Relaxed structures: HfSSe

Sheets with different numbers of (100) layers were taken from layered HfSSe, stacked as in the bulk. Indices refer to the conventional cell of the ordered crystal (C2/m). On the hexagonal axes of the simpler crystal in which S and Se aren't told apart, (100) is of the type {0001}. Each sheet stands free in vacuum, and its atoms and in-plane lattice relaxed.

HfSSe (C2/m), relaxed in r2SCAN+D3(BJ) (VASP):
{"group": "C2/m", "cell": {"a": 13.661, "b": 3.681, "c": 6.368, "beta": 116.88}, "sites": [["Hf", "2a", 0, 0, 0], ["Hf", "2d", 0, 0.5, 0.5], ["S", "4i", 0.1146, 0.5, 0.2788], ["Se", "4i", 0.1306, 0, 0.7923]]}

A sheet of HfSSe (C2/m), 1 layer, relaxed in r2SCAN+D3(BJ) (VASP):
6
Lattice="6.3795 0 0 0 3.689 0 0 0 16.2419" pbc="T T F"
Se 2.133 0 6.524
S 5.311 1.845 6.73
Hf 0 0 8.121
Hf 3.19 1.845 8.121
S 1.069 1.845 9.512
Se 4.247 0 9.718

A sheet of HfSSe (C2/m), 2 layers, relaxed in r2SCAN+D3(BJ) (VASP):
12
Lattice="6.3736 0 0 0 3.685 0 0 0 22.2054" pbc="T T F"
Se 2.13 0 6.442
S 5.314 1.843 6.657
Hf 3.19 1.843 8.039
Hf 0.006 0 8.051
S 1.077 1.843 9.444
Se 4.241 0 9.633
Se 5.413 1.843 12.573
S 2.204 0 12.761
Hf 0.091 0 14.167
Hf 3.274 1.843 14.155
S 4.34 0 15.549
Se 1.151 1.843 15.763

A sheet of HfSSe (C2/m), 3 layers, relaxed in r2SCAN+D3(BJ) (VASP):
18
Lattice="6.3714 0 0 0 3.6835 0 0 0 28.169" pbc="T T F"
Se 2.128 0 6.363
S 5.312 1.842 6.578
Hf 0.005 0 7.972
Hf 3.188 1.842 7.96
S 1.075 1.842 9.367
Se 4.238 0 9.555
Se 5.41 1.842 12.492
S 2.212 0 12.689
Hf 0.094 0 14.084
Hf 3.279 1.842 14.084
S 4.347 0 15.48
Se 1.148 1.842 15.677
Se 2.32 0 18.614
S 5.483 1.842 18.802
Hf 0.182 0 20.197
Hf 3.371 1.842 20.209
S 1.247 1.842 21.591
Se 4.431 0 21.806
